Relaxed structures: La3Rh7Au2

One point defect at a time was put into La3Rh7Au2: Rh vacancy (7-fold site); Au vacancy. The perfect cell has 36 atoms. Its lattice was held, and the atoms relaxed.

La3Rh7Au2 (started in C2/m), relaxed in r2SCAN+D3(BJ):
{"group": "R-3m", "cell": {"a": 5.375, "c": 26.457}, "sites": [["Au", "6c", 0, 0, 0.3336], ["La", "3a", 0, 0, 0], ["La", "6c", 0, 0, 0.139], ["Rh", "3b", 0, 0, 0.5], ["Rh", "18h", 0.003, 0.5015, 0.9145]]}

A neutral Rh vacancy (7-fold site) in La3Rh7Au2 (C2/m), 36-atom cell, relaxed in r2SCAN:
35
Lattice="0 9.3588 0 -8.105 4.6794 0 0 -3.1196 8.8697" pbc="T T T"
La -2.694 4.671 0
La -0.039 -0.012 0.146
La -5.399 9.395 0.188
Rh -1.344 2.33 2.24
Rh -6.747 7.001 2.247
Rh -8.093 9.365 2.248
Rh -4.041 2.342 2.273
Rh -5.413 4.703 2.267
Rh -4.085 7.012 2.264
Rh -1.336 7.014 2.281
Rh -2.7 9.371 2.276
Rh -6.766 11.693 2.288
La -0.003 0.001 3.722
La -2.666 4.72 3.685
La -5.427 9.309 3.755
Rh -5.331 3.092 4.41
Rh -8.097 7.815 4.406
Rh -2.735 7.782 4.42
La -2.673 1.555 5.109
La -5.424 6.145 5.306
La -8.058 10.975 5.272
Rh -1.369 -0.722 6.571
Rh -0.062 1.546 6.571
Rh -5.364 1.557 6.551
Rh -4.017 3.866 6.555
Rh -1.367 3.901 6.568
Rh -2.705 6.23 6.596
Rh -6.746 8.584 6.587
Rh -4.061 8.606 6.577
Au -5.436 3.142 8.776
Au -8.048 4.656 8.78
Au -5.425 0.034 8.861
Au -0.001 3.12 8.851
Au -2.728 4.661 8.863
Au -2.721 7.809 8.853

A neutral Rh vacancy (7-fold site) in La3Rh7Au2 (C2/m), 36-atom cell, relaxed in PBEsol:
35
Lattice="0.0002 9.2777 -0.0002 -8.0348 4.6387 0.0002 -0.0004 -3.0927 8.7855" pbc="T T T"
La -2.669 4.632 0
La -0.035 -0.016 0.129
La -5.35 9.312 0.154
Rh -1.331 2.31 2.218
Rh -5.367 4.662 2.244
Rh -6.688 6.942 2.231
Rh -4.047 6.951 2.241
Rh -8.024 9.281 2.225
Rh -4.005 2.322 2.253
Rh -1.326 6.951 2.257
Rh -2.676 9.288 2.251
Rh -6.708 11.593 2.262
La -0.006 0 3.694
La -2.648 4.67 3.659
La -5.375 9.241 3.713
Rh -5.293 3.07 4.375
Rh -8.028 7.749 4.37
Rh -2.711 7.713 4.38
La -2.654 1.542 5.06
La -5.377 6.102 5.225
La -7.99 10.875 5.2
Rh -1.354 -0.72 6.515
Rh -5.325 1.545 6.498
Rh -0.056 1.53 6.514
Rh -3.99 3.838 6.502
Rh -1.359 3.862 6.514
Rh -2.683 6.176 6.539
Rh -6.688 8.51 6.529
Rh -4.024 8.534 6.521
Au -5.39 3.113 8.701
Au -7.977 4.613 8.705
Au -5.374 0.031 8.781
Au 0 3.091 8.769
Au -2.702 4.62 8.783
Au -2.693 7.743 8.771

A neutral Rh vacancy (7-fold site) in La3Rh7Au2 (C2/m), 36-atom cell, relaxed in r2SCAN+D3(BJ):
35
Lattice="0 9.3102 0 -8.0629 4.6551 0 0 -3.1034 8.8191" pbc="T T T"
La -2.678 4.647 0.006
La -0.038 -0.014 0.138
La -5.369 9.345 0.172
Rh -1.338 2.321 2.226
Rh -6.713 6.964 2.237
Rh -4.065 6.976 2.248
Rh -8.054 9.316 2.231
Rh -4.019 2.333 2.266
Rh -5.386 4.681 2.253
Rh -1.331 6.974 2.266
Rh -2.687 9.324 2.262
Rh -6.735 11.634 2.274
La -0.003 -0.001 3.703
La -2.655 4.694 3.669
La -5.4 9.265 3.729
Rh -5.312 3.082 4.39
Rh -2.723 7.74 4.394
Rh -8.056 7.778 4.382
La -2.66 1.546 5.081
La -8.015 10.922 5.239
La -5.399 6.114 5.269
Rh -1.35 -0.728 6.535
Rh -0.047 1.53 6.531
Rh -5.343 1.552 6.518
Rh -4.004 3.851 6.523
Rh -1.364 3.873 6.533
Rh -4.036 8.565 6.541
Rh -2.689 6.196 6.563
Rh -6.708 8.541 6.55
Au -5.415 3.127 8.726
Au -7.999 4.628 8.729
Au -5.395 0.034 8.813
Au 0 3.102 8.799
Au -2.712 4.636 8.814
Au -2.705 7.771 8.804

A neutral Au vacancy in La3Rh7Au2 (C2/m), 36-atom cell, relaxed in r2SCAN:
35
Lattice="0 9.3588 0 -8.105 4.6794 0 0 -3.1196 8.8697" pbc="T T T"
Au -2.555 1.484 0.006
Au -0.146 6.164 0.006
Au -8.09 7.791 0.008
Au -2.717 7.791 0.008
La -5.403 9.697 0.016
Rh -4.056 2.336 2.189
Rh -5.403 4.682 2.215
Rh -6.751 11.695 2.189
Rh -1.354 2.336 2.321
Rh -6.736 7.022 2.298
Rh -4.071 7.022 2.298
Rh -1.348 7.015 2.321
Rh -8.094 9.37 2.3
Rh -2.712 9.37 2.3
La -8.104 4.681 3.663
La -2.703 4.681 3.663
La -5.403 9.366 3.692
Rh -5.403 3.105 4.385
Rh -8.079 7.812 4.468
Rh -2.727 7.812 4.468
La -2.692 1.577 5.161
La -5.403 6.213 5.174
La -0.01 6.257 5.161
Rh -1.339 -0.76 6.589
Rh -5.403 1.531 6.633
Rh -6.772 3.9 6.564
Rh -4.034 3.9 6.564
Rh -1.362 3.919 6.589
Rh -8.1 6.219 6.591
Rh -2.706 6.219 6.591
Rh -6.726 8.594 6.67
Rh -4.08 8.594 6.67
La -2.988 1.384 8.857
Au -5.403 3.252 8.858
La -7.819 10.743 8.857

A neutral Au vacancy in La3Rh7Au2 (C2/m), 36-atom cell, relaxed in PBEsol:
35
Lattice="0.0002 9.2777 -0.0002 -8.0348 4.6387 0.0002 -0.0004 -3.0927 8.7855" pbc="T T T"
Au -2.558 1.485 0.002
Au -0.121 6.124 0.002
Au -8.024 7.725 0.009
Au -2.689 7.725 0.009
La -5.356 9.551 0.012
Rh -4.023 2.318 2.168
Rh -5.357 4.636 2.195
Rh -6.69 11.595 2.168
Rh -1.343 2.315 2.289
Rh -6.679 6.959 2.268
Rh -4.034 6.959 2.268
Rh -1.335 6.954 2.289
Rh -8.027 9.289 2.269
Rh -2.686 9.289 2.269
La -8.03 4.637 3.646
La -2.684 4.637 3.646
La -5.357 9.288 3.666
Rh -5.357 3.072 4.354
Rh -8.007 7.746 4.421
Rh -2.706 7.746 4.421
La -2.673 1.561 5.1
La -5.357 6.162 5.108
La -0.005 6.199 5.1
Rh -1.33 -0.755 6.529
Rh -6.712 3.864 6.512
Rh -4.002 3.865 6.513
Rh -1.349 3.884 6.529
Rh -8.029 6.167 6.532
Rh -2.684 6.167 6.532
Rh -5.357 1.517 6.579
Rh -6.668 8.52 6.606
Rh -4.045 8.52 6.606
La -2.912 1.405 8.781
Au -5.357 3.201 8.776
La -7.802 10.682 8.781

A neutral Au vacancy in La3Rh7Au2 (C2/m), 36-atom cell, relaxed in r2SCAN+D3(BJ):
35
Lattice="0 9.3102 0 -8.0629 4.6551 0 0 -3.1034 8.8191" pbc="T T T"
Au -2.542 1.476 0.006
Au -0.145 6.131 0.006
Au -8.047 7.75 0.009
Au -2.703 7.75 0.009
La -5.375 9.633 0.017
Rh -4.037 2.327 2.159
Rh -5.375 4.657 2.194
Rh -6.713 11.637 2.159
Rh -1.347 2.325 2.311
Rh -6.699 6.987 2.282
Rh -4.051 6.987 2.282
Rh -1.341 6.98 2.311
Rh -8.053 9.324 2.287
Rh -2.698 9.324 2.287
La -8.059 4.655 3.646
La -2.692 4.655 3.646
La -5.375 9.321 3.673
Rh -5.375 3.084 4.358
Rh -8.032 7.775 4.445
Rh -2.719 7.775 4.445
La -2.677 1.568 5.128
La -5.375 6.181 5.141
La -0.01 6.224 5.128
Rh -6.738 3.877 6.526
Rh -4.013 3.877 6.526
Rh -1.332 -0.756 6.553
Rh -5.375 1.519 6.601
Rh -1.356 3.899 6.553
Rh -8.057 6.186 6.555
Rh -2.694 6.186 6.555
Rh -6.69 8.551 6.644
Rh -4.061 8.551 6.644
La -2.962 1.383 8.809
Au -5.375 3.232 8.805
La -7.789 10.693 8.809
